Relaxed structures: Sc4RuAg3

One point defect at a time was put into Sc4RuAg3: Sc vacancy (13-fold site); Ag vacancy (next to 5 Ag, 1 Ru and 8 Sc). The perfect cell has 32 atoms. Its lattice was held, and the atoms relaxed.

A neutral Sc vacancy (13-fold site) in Sc4RuAg3 (P4/mmm), 32-atom cell, relaxed in r2SCAN:
{"group": "I4mm", "cell": {"a": 6.607, "c": 27.804}, "sites": [["Ag", "8c", 0.2318, 0.2318, 0.1171], ["Ag", "8c", 0.2416, 0.2416, 0.7491], ["Ag", "8c", 0.2436, 0.2436, 0.8808], ["Ru", "8c", 0.2433, 0.2433, 0.5008], ["Sc", "2a", 0, 0, 0.189], ["Sc", "2a", 0, 0, 0.3156], ["Sc", "2a", 0, 0, 0.4459], ["Sc", "2a", 0, 0, 0.5541], ["Sc", "2a", 0, 0, 0.6774], ["Sc", "2a", 0, 0, 0.8166], ["Sc", "2a", 0, 0, 0.9581], ["Sc", "4b", 0, 0.5, 0.0534], ["Sc", "4b", 0, 0.5, 0.1837], ["Sc", "4b", 0, 0.5, 0.3153], ["Sc", "4b", 0, 0.5, 0.4463]]}

A neutral Sc vacancy (13-fold site) in Sc4RuAg3 (P4/mmm), 32-atom cell, relaxed in PBEsol:
{"group": "I4mm", "cell": {"a": 6.542, "c": 27.562}, "sites": [["Ag", "8c", 0.2304, 0.2304, 0.1167], ["Ag", "8c", 0.2418, 0.2418, 0.7491], ["Ag", "8c", 0.2436, 0.2436, 0.881], ["Ru", "8c", 0.2436, 0.2436, 0.5011], ["Sc", "2a", 0, 0, 0.1889], ["Sc", "2a", 0, 0, 0.3156], ["Sc", "2a", 0, 0, 0.4459], ["Sc", "2a", 0, 0, 0.5547], ["Sc", "2a", 0, 0, 0.6774], ["Sc", "2a", 0, 0, 0.8165], ["Sc", "2a", 0, 0, 0.9574], ["Sc", "4b", 0, 0.5, 0.0537], ["Sc", "4b", 0, 0.5, 0.1834], ["Sc", "4b", 0, 0.5, 0.3153], ["Sc", "4b", 0, 0.5, 0.4462]]}

A neutral Ag vacancy (next to 5 Ag, 1 Ru and 8 Sc) in Sc4RuAg3 (P4/mmm), 32-atom cell, relaxed in r2SCAN:
{"group": "I4mm", "cell": {"a": 6.607, "c": 27.804}, "sites": [["Ag", "2a", 0, 0, 0.1284], ["Ag", "2a", 0, 0, 0.4982], ["Ag", "2a", 0, 0, 0.6289], ["Ag", "2a", 0, 0, 0.8704], ["Ag", "2a", 0, 0, 0.9989], ["Ag", "4b", 0, 0.5, 0.1292], ["Ag", "4b", 0, 0.5, 0.3713], ["Ag", "4b", 0, 0.5, 0.4997], ["Ru", "2a", 0, 0, 0.2492], ["Ru", "2a", 0, 0, 0.7516], ["Ru", "4b", 0, 0.5, 0.251], ["Sc", "8c", 0.2465, 0.2465, 0.3053], ["Sc", "8c", 0.2482, 0.2482, 0.434], ["Sc", "8c", 0.2486, 0.2486, 0.696], ["Sc", "8c", 0.2498, 0.2498, 0.5649]]}

A neutral Ag vacancy (next to 5 Ag, 1 Ru and 8 Sc) in Sc4RuAg3 (P4/mmm), 32-atom cell, relaxed in PBEsol:
{"group": "I4mm", "cell": {"a": 6.542, "c": 27.562}, "sites": [["Ag", "2a", 0, 0, 0.1289], ["Ag", "2a", 0, 0, 0.4989], ["Ag", "2a", 0, 0, 0.6287], ["Ag", "2a", 0, 0, 0.8703], ["Ag", "2a", 0, 0, 0.9983], ["Ag", "4b", 0, 0.5, 0.1292], ["Ag", "4b", 0, 0.5, 0.3712], ["Ag", "4b", 0, 0.5, 0.4994], ["Ru", "2a", 0, 0, 0.2491], ["Ru", "2a", 0, 0, 0.7518], ["Ru", "4b", 0, 0.5, 0.2511], ["Sc", "8c", 0.2462, 0.2462, 0.3057], ["Sc", "8c", 0.2476, 0.2476, 0.4338], ["Sc", "8c", 0.2484, 0.2484, 0.6959], ["Sc", "8c", 0.2497, 0.2497, 0.0648]]}
